Crystal record: WMo3 (P21/m)

The starting structure is that of Mo (Fm-3m), with 1/4 of the Mo replaced by W in one ordered arrangement.

Method
VASP relaxed the cell in r2SCAN, with PBE PAW potentials (Mo_sv, W_sv), a 450 eV cutoff, Gaussian smearing of 0.1 eV. That geometry also served for LDA (GPAW). A copy was also relaxed with PBEsol (VASP) and the machine-learned potential PET-OMat-S.

Computing times, on virtual CPUs of a shared Intel Xeon server
Method | k-points | One run
r2SCAN (VASP) | 8×15×4 | not given
r2SCAN (GPAW) | 8×15×4 | 5.4 min on 8 CPUs
PBEsol (VASP) | 8×15×4 | not given
LDA (GPAW) | 8×15×4 | 2.9 min on 8 CPUs
rSCAN (VASP) | 8×15×4 | not given
PET-OMat-S | n/a | under 1 s on 1 CPU
One run is the wall time to compute the 8-atom cell from scratch, at fixed geometry with those k-points, plus any analysis of its bands, orbitals and charges, which differs between methods.

A machine-learned potential finds that this structure, once disturbed, distorts and gains at least 354 meV per atom. The density of states is a broadened average over interpolated bands, and can be 20% or more from the value at the Fermi level itself.

Structure
The crystal is monoclinic (P21/m). Its primitive cell in POSCAR format:
WMo3
1.0
5.2755 0 -0.0024
0 2.6349 0
0.0018 0 9.2715
Mo W
6 2
Direct
0.8745 0.75 0.6254
0.1251 0.25 0.8754
0.8749 0.75 0.1246
0.1255 0.25 0.3746
0.6246 0.25 0.3746
0.3754 0.75 0.6254
0.3756 0.75 0.1246
0.6244 0.25 0.8754

Properties
Method | Formation energy (eV/atom) | Volume per atom (Å³) | Density of states at E_F (states/eV per atom)
r2SCAN | 0.370 | 16.11 | 0.78
PBEsol | 0.354 | 15.77 | 0.87
PET-OMat-S | 0.349 | 16.25 | n/a
LDA | n/a | n/a | 0.89

It has no band gap in r2SCAN, and the states at the Fermi level are mainly Mo d.

Stability
At 0 K, PET-OMat-S finds it unstable, with imaginary vibration at the zone centre (down to 102i cm⁻¹). In r2SCAN it is unstable against its elements.